Relaxed structures: ZnBi2Se4

The amount of As in a sheet of ZnBi2Se4 was varied, by putting it in place of one Se atom (next to 3 Zn) in cells of 28 and 7 atoms. In each cell the atoms and the in-plane lattice relaxed.

A sheet of ZnBi2Se4, relaxed in PBEsol (GPAW):
7
Lattice="4.0152 0 0 -2.0076 3.4773 0 0 0 22.9497" pbc="T T F"
Se 0 0 6.513
Bi 2.008 1.159 8.111
Se 0 2.318 10.121
Zn 0 0 11.475
Se 2.008 1.159 12.828
Bi 0 2.318 14.838
Se 0 0 16.437

As substituting for Se (next to 3 Zn) in a sheet of ZnBi2Se4, 6.25% As, relaxed in PBEsol (GPAW):
28
Lattice="8.0271 0 0 -4.0135 6.9516 0 0 0 22.9497" pbc="T T F"
Se 0.016 0.009 6.532
Se 3.997 0.009 6.532
Se -2.007 3.476 6.515
Se 2.007 3.457 6.532
Bi 2.007 1.159 8.133
Bi 6.02 1.171 8.131
Bi -0.011 4.628 8.131
Bi 4.024 4.628 8.131
Se -0.022 2.33 10.113
Se 4.035 2.33 10.113
Se -2.007 5.768 10.113
Se 2.007 5.793 10.167
Zn 0.009 0.005 11.533
Zn 4.005 0.005 11.533
Zn -2.007 3.476 11.486
Zn 2.007 3.466 11.533
As 2.007 1.159 12.723
Se 6.02 1.17 12.85
Se -0.01 4.629 12.85
Se 4.024 4.629 12.85
Bi 0.053 2.287 14.773
Bi 3.961 2.287 14.773
Bi -2.007 5.854 14.773
Bi 2.007 5.793 14.864
Se -2.007 3.476 16.315
Se 0.009 0.005 16.433
Se 4.005 0.005 16.433
Se 2.007 3.466 16.433

As substituting for Se (next to 3 Zn) in a sheet of ZnBi2Se4, 25% As, spin-polarized, relaxed in PBEsol (GPAW):
7
Lattice="3.9437 0 0 -1.9719 3.4154 0 0 0 22.9497" pbc="T T F"
Se 0 0 6.414
Bi 1.972 1.138 8.062
Se 0 2.277 10.089
Zn 0 0 11.547
As 1.972 1.138 12.859
Bi 0 2.277 14.829
Se 0 0 16.524
